Triclinic HoMn3InSe6 from first principles

The starting structure is that of Cd3In2Se6 (R3), with the In on one of its sites replaced by Ho, and Cd replaced by Mn.

Method
VASP relaxed the atoms and the lattice in PBE, with PBE PAW potentials (Mn_pv, Se, In_d, Ho_3), a 520 eV cutoff, Gaussian smearing of 0.05 eV and 4×4×2 k-points along the computed cell's own vectors. The spins are collinear and spin–orbit coupling is left out, so no moment has an orbital part. An atom's moment is the part within a sphere round it, so the atoms' moments needn't add up to the cell's. In a test, such moments on V to Ni lay typically 0.2 to 0.4 μB from measured ordered moments. In a test, a search of spin orders like the one below ended with antiparallel spins for three in four known antiferromagnets, and with parallel ones for seven in eight ferromagnets.

Computing times, on virtual CPUs of a shared Intel Xeon server
Method | k-points | Work | Runs | Total CPU time
PBE (VASP) | 4×4×2 | 1 cell of 22 atoms, relaxed | 30 | 57 h
A total includes any relaxation, mostly from another method's geometry, and further runs for band edges, spin states, other properties or references, whose cells and meshes can differ.

The 4f electrons of Ho are frozen in the core, as in Ho³⁺, so no computed moment includes theirs. By Hund's rules the free ion has 10 μB, from spin and orbit together, and a crystal's field can lower that. The PBE formation energy is against the pure elements, each relaxed by the same method. It includes the fitted corrections of Wang et al. (2021) that the Materials Project uses: −0.472 eV for each Se. In a test on known compounds, such values lay typically 0.05 eV per atom from measured enthalpies, and over 0.18 in one case of ten. It doesn't show whether the crystal is stable against other compounds.

Results
Property | Method and value
Net spin moment of the 22-atom cell, without the 4f electrons of Ho | PBE gives 0.00 μB
Formation energy | PBE gives −0.972 eV/atom
Volume | PBE gives 27.68 Å³ per atom

In PBE the state given has antiparallel spins that cancel, and a gap at the computed k-points. Its spins started with sizes of 5 μB on Mn. The cell was doubled to hold this order. The crystal was first relaxed from a start with parallel spins, and two other patterns of signs were then tried at that geometry. The lower lay 115 meV per atom of Mn below the first state, so it was relaxed in its turn and is the one given. The first had parallel spins, with a net moment of 29.99 μB for this cell. An order that wasn't tried may lie lower. The relaxation kept the symmetry of the atoms and their starting spins. Any distortions of under 0.02 Å were then averaged out. The crystal started in the space group R3 and ended in P1. That change may belong to this one state at 0 K, and need not be seen in a sample.

Structure
The crystal is triclinic (P1). Its 22-atom cell in extended XYZ format, in Å:
22
Lattice="7.3135 -0.0049 0.0305 -3.6831 -2.1437 -6.4821 -0.0084 12.8756 0.0004" pbc="T T T"
Mn -1.184 6.538 -3.324
Mn -1.201 10.629 -3.301
Mn 2.269 8.591 -3.292
Mn 2.477 0.098 -3.309
Mn 2.46 4.189 -3.286
Mn -1.384 2.155 -3.307
Se -0.923 6.683 -5.877
Se -1.141 10.342 -5.852
Se 2.054 8.713 -5.849
Se 3.637 6.445 -2.943
Se 3.624 10.73 -2.733
Se -0.047 8.583 -2.313
Se 2.738 0.242 -5.862
Se 2.52 3.902 -5.837
Se -1.599 2.278 -5.865
Se -0.016 0.009 -2.959
Se -0.028 4.294 -2.749
Se 3.614 2.143 -2.298
In 3.638 10.72 -5.493
In -0.014 4.284 -5.509
Ho 3.636 6.437 -5.874
Ho -0.016 0.002 -5.89

Spin moments in μB, without the 4f electrons of Ho, in the same order of atoms:
PBE: 4.16 4.17 −4.18 −4.16 −4.17 4.18 0.03 0.03 −0.03 −0.02 −0.02 0.01 −0.03 −0.03 0.03 0.02 0.02 −0.01 0.00 0.00 −0.01 0.01